Relaxed structures: K3SbS4

Biaxial strain was applied to K3SbS4 in the (001) plane. Positive strain is tensile. The atoms and the rest of the lattice relaxed, so that the only stress is the imposed one.

K3SbS4 (Cmc21), relaxed in PBE (VASP):
{"group": "Cmc2_1", "cell": {"a": 10.903, "b": 11.548, "c": 7.825}, "sites": [["K", "4a", 0, 0.3044, 0.0195], ["K", "8b", 0.2195, 0.0365, 0.0136], ["S", "4a", 0, 0.0927, 0.7266], ["S", "4a", 0, 0.4257, 0.6561], ["S", "8b", 0.1773, 0.2258, 0.3451], ["Sb", "4a", 0, 0.2424, 0.5182]]}

K3SbS4 (Cmc21), -1% biaxial strain in the (001) plane, relaxed in PBE (VASP):
{"group": "Cmc2_1", "cell": {"a": 10.796, "b": 11.43, "c": 7.858}, "sites": [["K", "4a", 0, 0.3022, 0.0192], ["K", "8b", 0.2205, 0.0345, 0.0128], ["S", "4a", 0, 0.0914, 0.725], ["S", "4a", 0, 0.4274, 0.6588], ["S", "8b", 0.1786, 0.2269, 0.3453], ["Sb", "4a", 0, 0.2432, 0.5186]]}

K3SbS4 (Cmc21), +1% biaxial strain in the (001) plane, relaxed in PBE (VASP):
{"group": "Cmc2_1", "cell": {"a": 11.014, "b": 11.661, "c": 7.793}, "sites": [["K", "4a", 0, 0.3067, 0.0199], ["K", "8b", 0.2183, 0.0387, 0.0144], ["S", "4a", 0, 0.0939, 0.7282], ["S", "4a", 0, 0.4241, 0.6533], ["S", "8b", 0.176, 0.2246, 0.3449], ["Sb", "4a", 0, 0.2415, 0.5178]]}

K3SbS4 (Cmc21), +2% biaxial strain in the (001) plane, relaxed in PBE (VASP):
{"group": "Cmc2_1", "cell": {"a": 11.123, "b": 11.776, "c": 7.761}, "sites": [["K", "4a", 0, 0.3089, 0.0206], ["K", "8b", 0.2173, 0.0412, 0.0147], ["S", "4a", 0, 0.095, 0.7299], ["S", "4a", 0, 0.4223, 0.6508], ["S", "8b", 0.1746, 0.2233, 0.3448], ["Sb", "4a", 0, 0.2405, 0.5176]]}

K3SbS4 (Cmc21), +2% biaxial strain in the (001) plane, other dimensions held, relaxed in PBE (VASP):
{"group": "Cmc2_1", "cell": {"a": 11.123, "b": 11.776, "c": 7.825}, "sites": [["K", "4a", 0, 0.3093, 0.02], ["K", "8b", 0.2169, 0.0414, 0.015], ["S", "4a", 0, 0.0953, 0.7286], ["S", "4a", 0, 0.4221, 0.6505], ["S", "8b", 0.1744, 0.2233, 0.3456], ["Sb", "4a", 0, 0.2406, 0.5175]]}
